Computed properties of SiGe5N8 (I-4)

SiGe5N8 was modelled from Ge3N4 (I-43d) by replacing 16.7% of the Ge by Si in an ordered pattern.

VASP relaxed the cell in PBEsol, with PBE PAW potentials (N, Si, Ge_d), a 520 eV cutoff, Gaussian smearing of 0.02 eV. That geometry also served for the hybrid PBE0@PBE (GPAW). A copy was also relaxed with the machine-learned potential PET-OMat-S+D3(BJ).

Computing times, on virtual CPUs of a shared server
Method | k-points | One run
PBEsol (VASP) | 6×6×6 | not given
r2SCAN+rVV10 (VASP) | 6×6×6 | not given
PBE0@PBE (GPAW) | 3×3×3 | 2.9 min on 2 CPUs
PET-OMat-S+D3(BJ) | n/a | under 1 s on 1 CPU
One run is the wall time to compute the 14-atom cell from scratch, at fixed geometry with those k-points, plus any analysis of its bands, orbitals and charges, which differs between methods.

Property | Method and value
Band gap (eV) | PBEsol gives 2.25, PBE0@PBE gives 4.46
Formation energy (eV/atom) | PBEsol gives −0.327, PET-OMat-S+D3(BJ) gives −0.336
Volume per atom (Å³) | PBEsol gives 10.99, PET-OMat-S+D3(BJ) gives 11.11
Bulk modulus (GPa) | PET-OMat-S+D3(BJ) gives 200
Harmonic-mean electron mass (m_e) | PBEsol gives 0.257

In PBEsol the valence edge is mainly N p; the conduction edge is mainly N s and Ge s. In GPAW, PBEsol gives a formation energy of −0.259 eV/atom.

At 0 K, PET-OMat-S+D3(BJ) finds no imaginary vibration at the zone centre.

The crystal is tetragonal (I-4). Its primitive cell in POSCAR format:
SiGe5N8
1.0
-3.3852 3.3555 3.3852
3.3852 -3.3555 3.3852
3.3852 3.3555 -3.3852
N Si Ge
8 1 5
Direct
0.515 0.0113 0.9528
0.9962 0.4378 0.485
0.558 0.5535 0.5548
0.9416 0.4887 0.0038
0.0472 0.0622 0.0584
0.4955 0.9968 0.442
0.4452 0.5032 0.9986
0.0014 0.9465 0.5045
0.875 0.25 0.125
0.7522 0.37 0.623
0.2529 0.13 0.8822
0.625 0.75 0.375
0.1178 0.8707 0.2478
0.377 0.6293 0.7471